Relaxed structures: Pb2MgZnSe4

In Pb2MgZnSe4, every Se atom was replaced by S or Te. Each began in the structure of Pb2MgZnSe4, and the atoms and the lattice relaxed within its symmetry.

Pb2MgZnS4 (Pmmm), unstable to distortion according to a learned potential, relaxed in PBEsol (VASP):
{"group": "Pmmm", "cell": {"a": 3.951, "b": 5.565, "c": 7.9}, "sites": [["Mg", "1c", 0, 0, 0.5], ["Pb", "2t", 0.5, 0.5, 0.2476], ["S", "1e", 0, 0.5, 0], ["S", "1g", 0, 0.5, 0.5], ["S", "2s", 0.5, 0, 0.2459], ["Zn", "1a", 0, 0, 0]]}

Pb2MgZnTe4 (Pmmm), unstable to distortion according to a learned potential, relaxed in PBEsol (VASP):
{"group": "Pmmm", "cell": {"a": 4.358, "b": 6.149, "c": 8.753}, "sites": [["Mg", "1c", 0, 0, 0.5], ["Pb", "2t", 0.5, 0.5, 0.248], ["Te", "1e", 0, 0.5, 0], ["Te", "1g", 0, 0.5, 0.5], ["Te", "2s", 0.5, 0, 0.2417], ["Zn", "1a", 0, 0, 0]]}

Pb2MgZnS4 (Pmmm), held on the lattice of Pb2MgZnSe4, relaxed in r2SCAN (VASP):
{"group": "Pmmm", "cell": {"a": 4.147, "b": 5.843, "c": 8.297}, "sites": [["Mg", "1c", 0, 0, 0.5], ["Pb", "2t", 0.5, 0.5, 0.2473], ["S", "1e", 0, 0.5, 0], ["S", "1g", 0, 0.5, 0.5], ["S", "2s", 0.5, 0, 0.2463], ["Zn", "1a", 0, 0, 0]]}

Pb2MgZnS4 (Pmmm), held on the lattice of Pb2MgZnSe4, relaxed in PBEsol (VASP):
{"group": "Pmmm", "cell": {"a": 4.106, "b": 5.789, "c": 8.22}, "sites": [["Mg", "1c", 0, 0, 0.5], ["Pb", "2t", 0.5, 0.5, 0.2471], ["S", "1e", 0, 0.5, 0], ["S", "1g", 0, 0.5, 0.5], ["S", "2s", 0.5, 0, 0.2452], ["Zn", "1a", 0, 0, 0]]}
